Computed properties of HgZnSeTe (Pmn21)

The starting structure is that of HgTe (F-43m), with 1/2 of the Te replaced by Se and 1/2 of the Hg replaced by Zn in one ordered arrangement.

How was it computed?
r2SCAN: meta-GGA DFT (our DFT code), gave the structure
HSE06: hybrid DFT (our DFT code), at the r2SCAN geometry
PBEsol: plane-wave DFT (our DFT code), relaxed for itself
MACE-MPA-0: machine-learned potential, relaxed for itself

Computing times, on virtual CPUs of a shared AMD EPYC server
Method | k-points | One run
r2SCAN (our DFT code) | 8×4×6 | 2.9 min on 1 CPU
r2SCAN (VASP) | 8×4×6 | not given
PBEsol (our DFT code) | 8×4×6 | 1.8 min on 1 CPU
r2SCAN+SOC (our DFT code) | 8×4×6 | 1.8 min on 6 CPUs
N12-SX (VASP) | 5×2×3 | not given
HSE06 (our DFT code) | 5×2×3 | 81 s on 2 CPUs
MACE-MPA-0 | n/a | under 1 s on 1 CPU
One run is the wall time to compute the 8-atom cell from scratch, at fixed geometry with those k-points, plus any analysis of its bands, orbitals and charges, which differs between methods.

Spin-orbit coupling is left out of the properties listed below, though the crystal holds Hg and Te. The density of states is a broadened average over interpolated bands, and can be 20% or more from the value at the Fermi level itself.

Where are the atoms?
The crystal is orthorhombic (Pmn21). Its primitive cell in fractional coordinates:
a, b, c = 4.295, 8.748, 6.075 Å; α, β, γ = 90°, 90°, 90°
Zn 0 0.6035 0.0153
Zn 0.5 0.3965 0.5153
Se 0 0.4003 0.7321
Se 0.5 0.5997 0.2321
Te 0 0.8561 0.7756
Te 0.5 0.1439 0.2756
Hg 0 0.1451 0.977
Hg 0.5 0.8549 0.477

What does the calculation predict?
Property | r2SCAN | HSE06 | PBEsol | MACE-MPA-0
Band gap (eV) | 0.07 | 0.48 | 0.00 | n/a
Formation energy (eV/atom) | −0.448 | n/a | −0.340 | −0.383
Volume per atom (Å³) | 28.54 | n/a | 27.88 | 29.82
Bulk modulus (GPa) | n/a | n/a | 50 | 41
Density of states at E_F (states/eV per atom) | n/a | n/a | 0.02 | n/a
Shear modulus (GPa) | n/a | n/a | 19 | 17

The r2SCAN gap is so narrow that the bands may be crossed or inverted.

What is known of its stability?
At 0 K, PBEsol finds no imaginary vibration at the zone centre.